Relaxed structures: TiPt3

In TiPt3, one Pt atom in 24 (site 2 of 2) was replaced by Co, Ag or Ir. All runs used one cell of 32 atoms, in which the atoms and the lattice relaxed.

TiPt3 (P63/mmc), relaxed in PBEsol:
{"group": "P6_3/mmc", "cell": {"a": 5.52, "c": 8.99}, "sites": [["Pt", "6g", 0, 0.5, 0], ["Pt", "6h", 0.1669, 0.3338, 0.75], ["Ti", "2a", 0, 0, 0], ["Ti", "2c", "1/3", "2/3", 0.25]]}

Co substituting for Pt (site 2 of 2) in TiPt3 (P63/mmc), 1 in 24, spin-polarized, relaxed in PBEsol:
{"group": "Amm2", "cell": {"a": 17.916, "b": 5.501, "c": 9.536}, "sites": [["Co", "2a", 0, 0, 0.8293], ["Pt", "2b", 0.5, 0, 0.8328], ["Pt", "4c", 0.125, 0, 0.5026], ["Pt", "4c", 0.248, 0, 0.1662], ["Pt", "4c", 0.3744, 0, 0.4995], ["Pt", "4d", 0, 0.2499, 0.5821], ["Pt", "4e", 0.5, 0.2494, 0.5831], ["Pt", "8f", 0.1215, 0.2474, 0.7541], ["Pt", "8f", 0.2491, 0.2493, 0.4155], ["Pt", "8f", 0.3744, 0.2498, 0.2493], ["Ti", "2a", 0, 0, 0.3345], ["Ti", "2b", 0.5, 0, 0.3329], ["Ti", "4c", 0.1213, 0, 0.9971], ["Ti", "4c", 0.2486, 0, 0.6671], ["Ti", "4c", 0.374, 0, 0.9996]]}

Co substituting for Pt (site 2 of 2) in TiPt3 (P63/mmc), 1 in 24, spin-polarized, relaxed in r2SCAN:
{"group": "Amm2", "cell": {"a": 18.053, "b": 5.535, "c": 9.582}, "sites": [["Co", "2b", 0.5, 0, 0.173], ["Pt", "2a", 0, 0, 0.1671], ["Pt", "4c", 0.1255, 0, 0.5009], ["Pt", "4c", 0.252, 0, 0.8343], ["Pt", "4c", 0.3749, 0, 0.4965], ["Pt", "4d", 0, 0.2495, 0.4173], ["Pt", "4e", 0.5, 0.2488, 0.9199], ["Pt", "8f", 0.1255, 0.2499, 0.7511], ["Pt", "8f", 0.2508, 0.2495, 0.5846], ["Pt", "8f", 0.3788, 0.248, 0.2446], ["Ti", "2a", 0, 0, 0.6676], ["Ti", "2b", 0.5, 0, 0.6658], ["Ti", "4c", 0.1255, 0, 0.0008], ["Ti", "4c", 0.2509, 0, 0.3331], ["Ti", "4c", 0.3764, 0, 0.9996]]}

Ag substituting for Pt (site 2 of 2) in TiPt3 (P63/mmc), 1 in 24, relaxed in PBEsol:
{"group": "Amm2", "cell": {"a": 18.033, "b": 5.528, "c": 9.551}, "sites": [["Ag", "2b", 0.5, 0, 0.167], ["Pt", "2a", 0, 0, 0.1669], ["Pt", "4c", 0.125, 0, 0.4999], ["Pt", "4c", 0.2492, 0, 0.8338], ["Pt", "4c", 0.3763, 0, 0.5008], ["Pt", "4d", 0, 0.2498, 0.4168], ["Pt", "4e", 0.5, 0.2492, 0.4179], ["Pt", "8f", 0.1248, 0.2497, 0.2498], ["Pt", "8f", 0.25, 0.2494, 0.5833], ["Pt", "8f", 0.3745, 0.2494, 0.75], ["Ti", "2a", 0, 0, 0.6668], ["Ti", "2b", 0.5, 0, 0.6713], ["Ti", "4c", 0.1243, 0, 0.0003], ["Ti", "4c", 0.2495, 0, 0.3338], ["Ti", "4c", 0.3713, 0, 0.9945]]}

Ag substituting for Pt (site 2 of 2) in TiPt3 (P63/mmc), 1 in 24, relaxed in r2SCAN:
{"group": "Amm2", "cell": {"a": 18.141, "b": 5.559, "c": 9.601}, "sites": [["Ag", "2b", 0.5, 0, 0.1674], ["Pt", "2a", 0, 0, 0.1667], ["Pt", "4c", 0.125, 0, 0.4998], ["Pt", "4c", 0.2491, 0, 0.8339], ["Pt", "4c", 0.3765, 0, 0.5008], ["Pt", "4d", 0, 0.25, 0.9168], ["Pt", "4e", 0.5, 0.2494, 0.4185], ["Pt", "8f", 0.1248, 0.2496, 0.2496], ["Pt", "8f", 0.25, 0.2496, 0.5832], ["Pt", "8f", 0.3745, 0.2493, 0.7497], ["Ti", "2a", 0, 0, 0.6668], ["Ti", "2b", 0.5, 0, 0.6727], ["Ti", "4c", 0.1241, 0, 0.0002], ["Ti", "4c", 0.2495, 0, 0.334], ["Ti", "4c", 0.3708, 0, 0.9939]]}

Ir substituting for Pt (site 2 of 2) in TiPt3 (P63/mmc), 1 in 24, relaxed in PBEsol:
{"group": "Amm2", "cell": {"a": 17.959, "b": 5.512, "c": 9.561}, "sites": [["Ir", "2a", 0, 0, 0.8306], ["Pt", "2b", 0.5, 0, 0.8329], ["Pt", "4c", 0.1258, 0, 0.5011], ["Pt", "4c", 0.2496, 0, 0.1673], ["Pt", "4c", 0.375, 0, 0.4999], ["Pt", "4d", 0, 0.2497, 0.0834], ["Pt", "4e", 0.5, 0.2494, 0.5834], ["Pt", "8f", 0.1245, 0.249, 0.7514], ["Pt", "8f", 0.2501, 0.2494, 0.4163], ["Pt", "8f", 0.375, 0.2499, 0.2497], ["Ti", "2a", 0, 0, 0.3354], ["Ti", "2b", 0.5, 0, 0.3333], ["Ti", "4c", 0.1222, 0, 0.9971], ["Ti", "4c", 0.2494, 0, 0.6667], ["Ti", "4c", 0.3745, 0, 0]]}

Ir substituting for Pt (site 2 of 2) in TiPt3 (P63/mmc), 1 in 24, relaxed in r2SCAN:
{"group": "Amm2", "cell": {"a": 18.057, "b": 5.543, "c": 9.614}, "sites": [["Ir", "2a", 0, 0, 0.8305], ["Pt", "2b", 0.5, 0, 0.833], ["Pt", "4c", 0.126, 0, 0.5014], ["Pt", "4c", 0.2495, 0, 0.1672], ["Pt", "4c", 0.3751, 0, 0.4997], ["Pt", "4d", 0, 0.2496, 0.0834], ["Pt", "4e", 0.5, 0.2495, 0.5833], ["Pt", "8f", 0.1245, 0.249, 0.7517], ["Pt", "8f", 0.2502, 0.2496, 0.4163], ["Pt", "8f", 0.375, 0.2498, 0.2496], ["Ti", "2a", 0, 0, 0.3359], ["Ti", "2b", 0.5, 0, 0.3332], ["Ti", "4c", 0.1219, 0, 0.9969], ["Ti", "4c", 0.2494, 0, 0.6668], ["Ti", "4c", 0.3744, 0, 0.9999]]}

Ir substituting for Pt (site 2 of 2) in TiPt3 (P63/mmc), 1 in 24, relaxed in HSE06:
{"group": "Amm2", "cell": {"a": 17.987, "b": 5.528, "c": 9.583}, "sites": [["Ir", "2a", 0, 0, 0.8302], ["Pt", "2b", 0.5, 0, 0.8327], ["Pt", "4c", 0.1261, 0, 0.5017], ["Pt", "4c", 0.2494, 0, 0.1674], ["Pt", "4c", 0.3751, 0, 0.4995], ["Pt", "4d", 0, 0.2495, 0.0833], ["Pt", "4e", 0.5, 0.2495, 0.5832], ["Pt", "8f", 0.1245, 0.2489, 0.752], ["Pt", "8f", 0.2503, 0.2495, 0.4164], ["Pt", "8f", 0.375, 0.2498, 0.2493], ["Ti", "2a", 0, 0, 0.3362], ["Ti", "2b", 0.5, 0, 0.333], ["Ti", "4c", 0.1217, 0, 0.9967], ["Ti", "4c", 0.2494, 0, 0.6669], ["Ti", "4c", 0.3744, 0, 0.9998]]}
